Relaxed structures: Sn2Ge2SSe3

The amount of As in Sn2Ge2SSe3 was varied, by putting it in place of one Se atom (site 1 of 3) in cells of 32 and 16 atoms. In each cell the atoms and the lattice relaxed.

Sn2Ge2SSe3 (Pm), relaxed in LDA (CP2K):
{"group": "Pm", "cell": {"a": 4.376, "b": 3.903, "c": 10.866, "beta": 90.08}, "sites": [["Ge", "1a", 0.6227, 0, 0.3942], ["Ge", "1b", 0.3522, 0.5, 0.608], ["S", "1a", 0.0074, 0, 0.6359], ["Se", "1a", 0.5287, 0, 0.1604], ["Se", "1b", 0.0001, 0.5, 0.3692], ["Se", "1b", 0.4779, 0.5, 0.8419], ["Sn", "1a", 0.9038, 0, 0.8706], ["Sn", "1b", 0.1071, 0.5, 0.1198]]}

As substituting for Se (site 1 of 3) in Sn2Ge2SSe3 (Pm), 8.33% As, relaxed in r2SCAN+rVV10 (VASP):
32
Lattice="9.1476 0 -0.0322 4.5738 -7.7204 -0.0161 -4.4985 0 -11.1106" pbc="T T T"
Sn 0.548 -5.79 -9.815
Sn 5.126 -5.79 -9.823
Sn 0.526 -1.939 -9.811
Sn 5.1 -1.921 -9.827
Se 2.411 -3.856 -9.367
Se 6.985 -3.849 -9.377
Se -2.163 -0.004 -9.351
Se 2.412 -0.011 -9.361
Se 4.574 -5.79 -7.094
Se 9.156 -5.79 -7.136
Se 0.004 -1.926 -7.085
Se 4.578 -1.935 -7.101
Ge 2.887 -7.714 -6.828
Ge 7.483 -7.716 -6.846
Ge 2.887 -3.867 -6.828
Ge 7.483 -3.864 -6.846
Ge 6.208 -5.79 -4.305
Ge 6.223 -1.959 -4.306
Ge 1.65 -1.901 -4.29
Ge 1.741 -5.79 -4.19
S 9.292 -3.845 -4.054
S 4.672 -7.708 -3.983
S 4.672 -3.873 -3.983
S 4.718 -0.015 -4.037
Se 6.907 -5.79 -1.785
Se 6.837 -1.984 -1.769
Se 2.264 -1.876 -1.753
As 11.288 -5.79 -1.71
Sn 8.812 -7.704 -1.513
Sn 8.812 -3.876 -1.513
Sn 4.024 -7.688 -1.435
Sn 4.024 -3.892 -1.435

As substituting for Se (site 1 of 3) in Sn2Ge2SSe3 (Pm), 8.33% As, relaxed in rev-vdW-DF2 (VASP):
32
Lattice="8.9594 0 -0.0198 4.4797 -7.8632 -0.0099 -4.4212 0 -11.1753" pbc="T T T"
Sn 0.535 -5.897 -9.865
Sn 5.042 -5.897 -9.882
Sn 0.528 -1.978 -9.864
Sn 5.008 -1.953 -9.874
Se 2.441 -7.86 -9.432
Se 2.441 -3.935 -9.432
Se 6.919 -3.918 -9.418
Se 2.439 -0.013 -9.409
Se 4.55 -5.897 -7.084
Se 9.054 -5.897 -7.127
Se 0.078 -1.962 -7.088
Se 4.557 -1.969 -7.098
Ge 2.838 -7.854 -6.85
Ge 7.349 -7.854 -6.849
Ge 2.838 -3.941 -6.85
Ge 7.349 -3.941 -6.849
Ge 6.016 -5.897 -4.377
Ge 6.049 -1.982 -4.347
Ge 1.57 -1.95 -4.337
Ge 10.651 -5.897 -4.193
S 4.468 -7.861 -4.056
S 4.468 -3.934 -4.056
S 9.018 -3.929 -4.095
S 4.539 -0.003 -4.085
Se 6.642 -5.897 -1.772
Se 6.61 -2.007 -1.73
Se 2.13 -1.925 -1.721
As 11.01 -5.897 -1.612
Sn 3.959 -7.844 -1.463
Sn 8.576 -7.841 -1.521
Sn 3.959 -3.951 -1.463
Sn 8.576 -3.954 -1.521

As substituting for Se (site 1 of 3) in Sn2Ge2SSe3 (Pm), 8.33% As, relaxed in LDA (CP2K):
32
Lattice="8.8122 0 -0.0064 4.4061 -7.6933 -0.0032 -4.3638 0 -10.8212" pbc="T T T"
Sn 0.55 -5.77 -9.572
Sn 4.988 -5.77 -9.603
Sn 0.542 -1.938 -9.578
Sn 4.948 -1.909 -9.581
Se 2.392 -7.691 -9.097
Se 2.392 -3.849 -9.097
Se 6.797 -3.832 -9.083
Se 2.391 -0.014 -9.08
Se 8.888 -5.77 -6.86
Se 4.448 -5.77 -6.832
Se 0.051 -1.916 -6.836
Se 4.457 -1.93 -6.839
Ge 2.777 -7.682 -6.535
Ge 7.223 -7.682 -6.534
Ge 2.777 -3.858 -6.535
Ge 7.223 -3.858 -6.534
Ge 5.909 -5.77 -4.3
Ge 1.537 -1.912 -4.27
Ge 5.943 -1.934 -4.274
Ge 1.654 -5.77 -4.094
S 8.868 -7.684 -3.981
S 8.868 -3.856 -3.981
S 4.397 -3.846 -3.944
S -0.009 -0.001 -3.941
Se 6.53 -5.77 -1.709
Se 6.497 -1.96 -1.682
Se 2.091 -1.887 -1.679
As 10.823 -5.77 -1.573
Sn 3.864 -7.668 -1.393
Sn 8.402 -7.677 -1.445
Sn 3.864 -3.872 -1.393
Sn 8.402 -3.863 -1.445

As substituting for Se (site 1 of 3) in Sn2Ge2SSe3 (Pm), 16.7% As, relaxed in r2SCAN+rVV10 (VASP):
16
Lattice="-4.3979 3.905 -0.0013 4.3979 3.905 0.0013 0.0323 3.905 -11.3919" pbc="T T T"
Sn 0.453 5.857 -9.975
Sn 0.521 9.762 -9.976
Se -2.045 7.828 -9.522
Se 2.353 7.792 -9.521
Se 0.045 5.857 -7.264
Se 0.04 9.762 -7.214
Ge -1.637 3.906 -6.994
Ge -1.637 7.809 -6.994
Ge -2.83 5.857 -4.49
S 0.059 3.903 -4.172
Ge 1.626 5.857 -4.179
S 0.059 7.812 -4.172
Se -2.248 5.857 -1.883
Sn -0.402 3.899 -1.637
Sn -0.402 7.816 -1.637
As 1.907 5.857 -1.507

As substituting for Se (site 1 of 3) in Sn2Ge2SSe3 (Pm), 16.7% As, relaxed in rev-vdW-DF2 (VASP):
16
Lattice="-4.3295 3.9763 -0.0105 4.3295 3.9763 0.0105 0.0081 3.9763 -11.4308" pbc="T T T"
Sn 0.438 5.964 -10.037
Sn 0.527 9.941 -10.009
Se 2.392 7.927 -9.594
Se -1.938 7.979 -9.605
Se 0.121 5.964 -7.273
Se 0.112 9.941 -7.195
Ge -1.599 3.977 -7.031
Ge -1.599 7.952 -7.031
Ge -2.822 5.964 -4.503
S -0.033 3.978 -4.205
Ge 1.544 5.964 -4.202
S -0.033 7.951 -4.205
Se -2.314 5.964 -1.838
Sn -0.431 3.973 -1.631
Sn -0.431 7.956 -1.631
As 1.803 5.964 -1.465

As substituting for Se (site 1 of 3) in Sn2Ge2SSe3 (Pm), 16.7% As, relaxed in LDA (CP2K):
16
Lattice="-4.2462 3.8903 -0.029 4.2462 3.8903 0.029 -0.0405 3.8903 -11.0908" pbc="T T T"
Sn 0.44 5.835 -9.75
Sn 0.54 9.726 -9.738
Se -1.908 7.809 -9.312
Se 2.338 7.753 -9.283
Se 0.098 5.835 -7.02
Se 0.069 9.726 -6.947
Ge -1.597 3.898 -6.761
Ge -1.597 7.773 -6.761
Ge -2.802 5.835 -4.457
S -0.058 3.904 -4.109
Ge 1.494 5.835 -4.128
S -0.058 7.767 -4.109
Se -2.307 5.835 -1.787
Sn -0.479 3.889 -1.579
Sn -0.479 7.782 -1.579
As 1.737 5.835 -1.434
